Relaxed structures: KCrC4H4O10

One point defect at a time was put into KCrC4H4O10: O vacancy (site 1 of 3); O vacancy (site 2 of 3); F interstitial. The perfect cell has 40 atoms. Its lattice was held, and the atoms relaxed.

KCrC4H4O10 (C2/m), spin-polarized, relaxed in HSE06:
{"group": "C2/m", "cell": {"a": 6.773, "b": 7.165, "c": 10.084, "beta": 90.35}, "sites": [["C", "8j", 0.1318, 0.3917, 0.7503], ["Cr", "2d", 0, 0.5, 0.5], ["H", "8j", 0.1618, 0.1126, 0.598], ["K", "2a", 0, 0, 0], ["O", "4i", 0.2199, 0, 0.5577], ["O", "8j", 0.0698, 0.3203, 0.6395], ["O", "8j", 0.1886, 0.3042, 0.8457]]}

KCrC4H4O10 (C2/m), spin-polarized, relaxed in r2SCAN:
{"group": "C2/m", "cell": {"a": 6.589, "b": 7.162, "c": 9.927, "beta": 91.38}, "sites": [["C", "8j", 0.1308, 0.3915, 0.2469], ["Cr", "2d", 0, 0.5, 0.5], ["H", "8j", 0.1505, 0.113, 0.4012], ["K", "2a", 0, 0, 0], ["O", "4i", 0.2089, 0, 0.4446], ["O", "8j", 0.063, 0.3198, 0.3578], ["O", "8j", 0.1921, 0.3029, 0.1517]]}

A neutral O vacancy (site 1 of 3) in KCrC4H4O10 (C2/m), 40-atom cell, spin-polarized, relaxed in HSE06:
39
Lattice="-6.7709 0 -0.1528 0 -7.1653 0 3.2196 3.5826 10.1587" pbc="T T T"
K -3.473 -3.583 -0.062
K -6.681 0 -0.055
O -2.162 -5.756 1.484
O -5.504 -4.985 1.452
O -5.504 -2.18 1.452
O -2.162 -1.409 1.484
C -5.924 -4.361 2.407
C -5.924 -2.804 2.407
C -2.547 -0.774 2.434
C -2.547 0.774 2.434
O 0.378 -4.873 3.645
O 0.378 -2.292 3.645
O -2.984 -1.277 3.552
O -2.984 1.277 3.552
H -2.384 -4.386 3.978
H -2.384 -2.78 3.978
H -5.26 -0.383 4.18
H -5.26 0.383 4.18
O -2.013 -3.583 4.408
Cr -3.425 0 4.95
Cr -0.112 -3.583 5.005
O 1.774 -3.583 5.632
O -1.596 0 5.614
H -4.611 -4.388 5.889
H -4.611 -2.777 5.889
H -1.211 -0.822 6.017
H -1.211 0.822 6.017
O -4.027 -1.273 6.297
O -4.027 1.273 6.297
O -0.619 -4.878 6.422
O -0.619 -2.287 6.422
C -1.056 -4.36 7.525
C -1.056 -2.806 7.525
C 2.319 -0.774 7.576
C 2.319 0.774 7.576
O -1.462 -2.183 8.481
O 1.929 -1.411 8.522
O 1.929 1.411 8.522
O -1.462 2.183 8.481

A neutral O vacancy (site 1 of 3) in KCrC4H4O10 (C2/m), 40-atom cell, spin-polarized, relaxed in PBEsol:
39
Lattice="-6.6195 0 -0.1047 0 -7.0915 0 3.0791 3.5457 10.0782" pbc="T T T"
K -3.391 -3.546 -0.037
K -6.54 0 -0.013
O -2.091 -5.671 1.472
O -5.357 -4.959 1.471
O -5.357 -2.132 1.471
O -2.091 -1.421 1.472
C -5.787 -4.323 2.428
C -5.787 -2.768 2.428
C -2.498 -0.772 2.419
C -2.498 0.772 2.419
O -2.965 -5.816 3.538
O -2.965 -1.276 3.538
O 0.347 -4.837 3.624
O 0.347 -2.254 3.624
H -2.403 -4.368 3.96
H -2.403 -2.723 3.96
H -5.179 -0.397 4.199
H -5.179 0.397 4.199
O -2.03 -3.546 4.403
Cr -3.416 0 4.932
Cr -0.143 -3.546 4.976
O -4.89 -3.546 5.47
O -1.588 0 5.565
H -4.511 -4.372 5.9
H -4.511 -2.72 5.9
H -1.21 -0.846 5.992
H -1.21 0.846 5.992
O -3.981 -1.269 6.296
O -3.981 1.269 6.296
O -0.644 -2.251 6.392
O -0.644 2.251 6.392
C -1.099 -4.321 7.501
C -1.099 -2.77 7.501
C 2.208 -0.772 7.539
C 2.208 0.772 7.539
O -1.519 -2.136 8.458
O 1.814 -1.424 8.489
O 1.814 1.424 8.489
O -1.519 2.136 8.458

A neutral O vacancy (site 1 of 3) in KCrC4H4O10 (C2/m), 40-atom cell, spin-polarized, relaxed in r2SCAN:
39
Lattice="-6.5888 0 -0.0491 0 -7.1622 0 2.9821 3.5811 9.9462" pbc="T T T"
K -3.365 -3.581 -0.015
K -6.537 0 0.029
O -2.114 -5.745 1.462
O -5.361 -4.99 1.482
O -5.361 -2.172 1.482
O -2.114 -1.417 1.462
C -5.803 -4.362 2.432
C -5.803 -2.8 2.432
C -2.533 -0.775 2.401
C -2.533 0.775 2.401
O -3.011 -5.881 3.509
O -3.011 -1.281 3.509
O 0.291 -4.88 3.561
O 0.291 -2.282 3.561
H -2.451 -4.387 3.934
H -2.451 -2.775 3.934
H -5.262 -0.384 4.201
H -5.262 0.384 4.201
O -2.085 -3.581 4.372
Cr -0.178 -3.581 4.925
Cr -3.433 0 4.912
O -4.873 -3.581 5.455
O -1.577 0 5.509
H -4.504 -4.39 5.883
H -4.504 -2.772 5.883
H -1.217 -0.826 5.941
H -1.217 0.826 5.941
O -3.979 -1.275 6.287
O -3.979 1.275 6.287
O -0.657 -2.281 6.351
O -0.657 2.281 6.351
C -1.137 -4.359 7.444
C -1.137 -2.803 7.444
C 2.159 -0.775 7.46
C 2.159 0.775 7.46
O -1.577 -2.173 8.387
O 1.749 -1.42 8.4
O 1.749 1.42 8.4
O -1.577 2.173 8.387

A neutral O vacancy (site 2 of 3) in KCrC4H4O10 (C2/m), 40-atom cell, spin-polarized, relaxed in HSE06:
39
Lattice="-6.7709 0 -0.1528 0 -7.1653 0 3.2196 3.5826 10.1587" pbc="T T T"
O -5.529 -4.976 1.363
O -5.505 -2.17 1.356
O -2.185 -6.013 1.52
C -5.901 -4.343 2.327
C -5.875 -2.793 2.326
O -2.4 -1.659 2.48
C -2.619 0.752 2.576
C -2.774 -0.693 3.111
O -3.019 -5.685 3.587
O 0.437 -4.845 3.589
H -2.099 -2.813 3.591
O 0.504 -2.278 3.601
H -2.33 -4.32 4.009
H 1.043 -0.777 4.034
H 1.035 0.835 4.019
O -1.904 -3.472 4.304
O -5.348 0.035 4.289
Cr -3.465 0.064 4.929
Cr -0.043 -3.551 4.992
O -4.946 -3.596 5.509
O -1.564 0.03 5.53
H -4.537 -2.778 5.882
H -1.183 -0.777 5.944
H -1.17 0.835 5.94
H -4.593 -4.394 5.975
O -3.949 -1.282 6.299
O -0.598 -4.838 6.363
O -0.542 -2.266 6.395
O -4 1.308 6.449
C -1.018 -4.332 7.48
C -1.002 -2.782 7.487
C 2.381 -0.825 7.581
C 2.346 0.729 7.667
O -1.413 -2.159 8.442
O -1.41 2.204 8.435
O 1.996 -1.506 8.509
O 1.925 1.281 8.666
K -3.485 -3.544 9.962
K -0.238 -0.125 9.97

A neutral O vacancy (site 2 of 3) in KCrC4H4O10 (C2/m), 40-atom cell, spin-polarized, relaxed in PBEsol:
39
Lattice="-6.6195 0 -0.1047 0 -7.0915 0 3.0791 3.5457 10.0782" pbc="T T T"
O -5.4 -4.966 1.38
O -5.369 -2.136 1.364
O -2.151 -5.908 1.514
C -5.784 -4.315 2.342
C -5.751 -2.769 2.337
O -2.356 -1.65 2.492
C -2.6 0.768 2.57
C -2.748 -0.666 3.115
O -3.021 -5.593 3.591
O 0.378 -4.812 3.562
H -2.105 -2.739 3.566
O 0.463 -2.25 3.57
H -2.362 -4.274 4.009
H 0.951 -0.804 3.999
H 0.941 0.85 3.987
O -1.925 -3.407 4.316
O 1.324 0.028 4.431
Cr -3.415 0.046 4.902
Cr -0.075 -3.515 4.966
O -4.835 -3.571 5.494
O -1.532 0.024 5.491
H -4.424 -2.731 5.876
H -1.148 -0.801 5.923
H -1.146 0.854 5.918
H -4.482 -4.389 5.979
O -0.619 -4.8 6.337
O -3.88 -1.284 6.28
O -0.553 -2.232 6.375
O -3.923 1.304 6.436
C -1.05 -4.295 7.464
C -1.035 -2.749 7.47
C 2.279 -0.827 7.521
C 2.25 0.723 7.61
O -1.464 -2.115 8.424
O 1.878 -1.522 8.446
O -1.448 2.152 8.422
O 1.818 1.285 8.613
K -3.477 -3.518 9.924
K -0.298 -0.117 9.917

A neutral O vacancy (site 2 of 3) in KCrC4H4O10 (C2/m), 40-atom cell, spin-polarized, relaxed in r2SCAN:
39
Lattice="-6.5888 0 -0.0491 0 -7.1622 0 2.9821 3.5811 9.9462" pbc="T T T"
O -5.401 -5.002 1.41
O -5.382 -2.179 1.382
O -2.159 -5.952 1.496
C -5.808 -4.356 2.358
C -5.773 -2.803 2.35
O -2.395 -1.634 2.387
C -2.617 0.783 2.539
C -2.772 -0.679 3.047
O 0.296 -4.851 3.506
H -2.155 -2.781 3.533
O 0.399 -2.278 3.515
O -3.042 -5.663 3.56
H 0.881 -0.78 3.946
H 0.87 0.838 3.937
H -2.421 -4.277 3.983
O -2.002 -3.419 4.279
O 1.253 0.033 4.367
Cr -0.126 -3.547 4.92
Cr -3.434 0.045 4.881
O -1.527 0.019 5.44
O -4.829 -3.617 5.473
H -4.425 -2.795 5.853
H -1.161 -0.787 5.88
H -1.159 0.832 5.871
H -4.488 -4.417 5.954
O -0.654 -4.839 6.297
O -0.572 -2.262 6.344
O -3.887 -1.3 6.265
O -3.921 1.295 6.419
C -1.088 -4.332 7.418
C -1.072 -2.78 7.426
C 2.226 -0.84 7.436
C 2.205 0.716 7.526
O -1.514 -2.151 8.37
O 1.806 -1.526 8.352
O -1.487 2.191 8.372
O 1.764 1.279 8.518
K -3.56 -3.567 9.854
K -0.352 -0.103 9.853

A neutral F interstitial in KCrC4H4O10 (C2/m), 40-atom cell, spin-polarized, relaxed in HSE06:
41
Lattice="-6.7709 0 -0.1528 0 -7.1653 0 3.2196 3.5826 10.1587" pbc="T T T"
K -6.602 0.011 -0.034
O -5.603 -2.417 1.274
O -2.356 -5.793 1.531
O -5.326 -5.175 1.547
O -2.576 -1.479 1.57
C -5.893 -2.979 2.303
C -5.766 -4.504 2.452
C -2.742 -0.79 2.538
C -2.699 0.754 2.504
F -0.236 -0.177 2.781
H 0.063 -1.017 3.157
O 0.443 -2.399 3.536
O -2.965 -1.256 3.75
O -3.045 1.278 3.651
O 0.617 -4.929 3.762
H -2.299 -4.443 4.044
H -2.303 -2.836 4.091
H 1.211 0.782 4.297
O -1.867 -3.645 4.427
O -5.194 0.027 4.68
Cr -3.52 0.019 5.041
Cr 0.03 -3.591 5.05
O -4.856 -3.514 5.549
O -1.581 0.028 5.651
H -4.455 -4.304 5.966
H -4.515 -2.705 5.998
H -1.148 -0.782 6.005
H -1.138 0.825 6.016
O -0.516 -2.286 6.413
O -0.429 -4.859 6.468
O -3.871 -1.25 6.482
O -3.742 1.325 6.455
C -0.943 -2.789 7.529
C -0.896 -4.339 7.561
C -4.27 -0.712 7.593
C -4.205 0.838 7.575
O -1.363 -2.155 8.47
O -1.286 2.205 8.522
O 2.09 -1.314 8.708
O 2.19 1.497 8.664
K -0.177 -0.056 10.077

A neutral F interstitial in KCrC4H4O10 (C2/m), 40-atom cell, spin-polarized, relaxed in PBEsol:
41
Lattice="-6.6195 0 -0.1047 0 -7.0915 0 3.0791 3.5457 10.0782" pbc="T T T"
K -6.502 0.007 0.017
O -5.487 -2.372 1.283
O -2.286 -5.689 1.507
O -2.517 -1.468 1.511
O -5.198 -5.151 1.57
C -5.775 -2.944 2.319
C -5.649 -4.466 2.473
C -2.681 -0.78 2.495
C -2.635 0.764 2.478
F -0.264 -0.161 2.76
H 0.046 -1.026 3.159
O 0.403 -2.361 3.515
O -2.984 1.279 3.64
O 0.564 -4.885 3.745
O -2.91 -1.261 3.71
H -2.31 -4.413 4.035
H -2.311 -2.763 4.07
H 1.101 0.795 4.263
O -1.886 -3.592 4.44
O -5.135 0.005 4.677
Cr -0.002 -3.545 5.031
Cr -3.447 0.009 5.029
O -4.751 -3.489 5.546
O -1.549 0.032 5.643
H -4.356 -4.305 5.976
H -4.402 -2.662 6.01
H -1.111 -0.797 6.016
H -1.098 0.857 6.003
O -0.53 -2.244 6.403
O -0.459 2.277 6.442
O -3.8 -1.263 6.475
O -3.712 1.324 6.453
C -0.947 -4.299 7.543
C -0.983 -2.752 7.52
C -4.236 -0.726 7.585
C -4.195 0.825 7.568
O -1.417 -2.109 8.463
O -1.359 2.154 8.497
O 2.015 1.483 8.611
O 1.96 -1.343 8.653
K -0.244 -0.052 10.009

A neutral F interstitial in KCrC4H4O10 (C2/m), 40-atom cell, spin-polarized, relaxed in r2SCAN:
41
Lattice="-6.5888 0 -0.0491 0 -7.1622 0 2.9821 3.5811 9.9462" pbc="T T T"
K -6.488 0.019 0.044
O -5.483 -2.378 1.312
O -2.324 -5.756 1.504
O -2.523 -1.46 1.509
O -5.247 -5.157 1.552
C -5.791 -2.957 2.333
C -5.687 -4.488 2.465
C -2.727 -0.774 2.479
C -2.695 0.772 2.463
F -0.267 -0.154 2.72
H 0.008 -1.011 3.105
O 0.356 -2.38 3.471
O -3.076 1.285 3.611
O 0.494 -4.922 3.669
O -2.981 -1.259 3.687
H -2.365 -4.437 4.016
H -2.366 -2.826 4.051
H 1.023 0.736 4.204
O -1.945 -3.635 4.416
O 1.387 0.014 4.785
Cr -0.035 -3.586 4.983
Cr -3.494 0.004 5.013
O -4.726 -3.532 5.524
O -1.538 0.03 5.54
H -1.122 -0.777 5.931
H -1.118 0.832 5.933
H -4.34 -4.33 5.951
H -4.39 -2.724 5.989
O -0.54 -2.278 6.363
O -3.674 1.31 6.448
O -0.468 2.302 6.407
O -3.79 -1.275 6.466
C -0.975 -4.34 7.492
C -1.015 -2.788 7.465
C -4.194 0.816 7.546
C -4.246 -0.737 7.562
O -1.469 -2.151 8.396
O -1.402 2.193 8.439
O 1.964 1.477 8.514
O 1.898 -1.347 8.562
K -0.335 -0.046 9.894
